Crystal record: SrMgS4 (I222)

This crystal was modelled from SrCaO4 (C2) by replacing Ca by Mg, then replacing O by S.

Structure relaxed by r2SCAN in our DFT code. Also run on that structure: the hybrid HSE06 (our DFT code). Relaxed separately: PBEsol (our DFT code).

Computing times, on virtual CPUs of a shared AMD EPYC server
Method | k-points | One run
r2SCAN (our DFT code) | 7×7×4 | 58 s on 1 CPU
PBEsol (our DFT code) | 7×7×4 | 42 s on 1 CPU
r2SCAN+D3(BJ)-ATM (our DFT code) | 7×7×4 | 33 s on 1 CPU
DD-RSH-CAM (VASP) | 4×4×2 | not given
HSE06 (our DFT code) | 4×4×2 | 32 s on 1 CPU
RPA@r2SCAN (VASP) | n/a | not given
One run is the wall time to compute the 6-atom cell from scratch, at fixed geometry with those k-points, plus any analysis of its bands, orbitals and charges, which differs between methods. One run of DD-RSH-CAM (VASP) leaves out the run for its permittivity. The RPA's time for a cell covers about twenty starts of its program, on the primitive cell and several k-meshes, which count as one run.

The cell's proportions changed by 83% as it relaxed. The formation energy's elemental references include the S8 molecule.

The crystal is orthorhombic (I222). Its primitive cell in extended XYZ format, in Å:
6
Lattice="5.0963 -2.5772 0.1658 5.0963 2.5772 0.1658 -4.6402 0 4.9128" pbc="T T T"
S -1.661 0.222 4.11
S 7.214 0.222 1.135
S 4.464 1.31 3.186
S 1.088 1.31 2.059
Mg 2.776 -0.522 2.622
Sr 5.096 2.055 0.166

Sr has 8 S at 2.96 to 3.17 Å; Mg has 4 S at 2.55 Å.

At 0 K, r2SCAN finds no imaginary vibration at the zone centre, though the machine-learned potential MACE-MPA-0 finds it unstable, with imaginary vibration in a supercell of 48 atoms (down to 49i cm⁻¹). The RPA's numerical error is about 5 meV per atom in a crystal with a clear gap and 15 in one without, or at times three times that, so it doesn't resolve smaller differences. In RPA@r2SCAN (VASP), at the r2SCAN geometry, this crystal's formation energy from the elements is −1.398 eV/atom.

Property | r2SCAN | HSE06 | PBEsol
Band gap (eV) | 2.07 | 2.68 | 1.46
Formation energy (eV/atom) | −1.272 | n/a | −1.140
Volume per atom (Å³) | 22.17 | n/a | 21.17
Mean static permittivity | 10.3 | n/a | 11.8
Bulk modulus (GPa) | n/a | n/a | 51
Harmonic-mean electron mass (m_e) | 0.524 | n/a | 0.461

In r2SCAN the gap is indirect; the valence edge is mainly S p. The cohesive energies that follow leave out zero-point motion and spin-orbit coupling. Auxiliary-field quantum Monte Carlo (AFQMC, in our DFT code with VASP) gives a cohesive energy of 3.85 ± 0.08 eV/atom at the r2SCAN geometry, while PBEsol gives 3.95, r2SCAN gives 3.80, Hartree-Fock gives 2.32 and the RPA on Hartree-Fock's orbitals gives 3.52.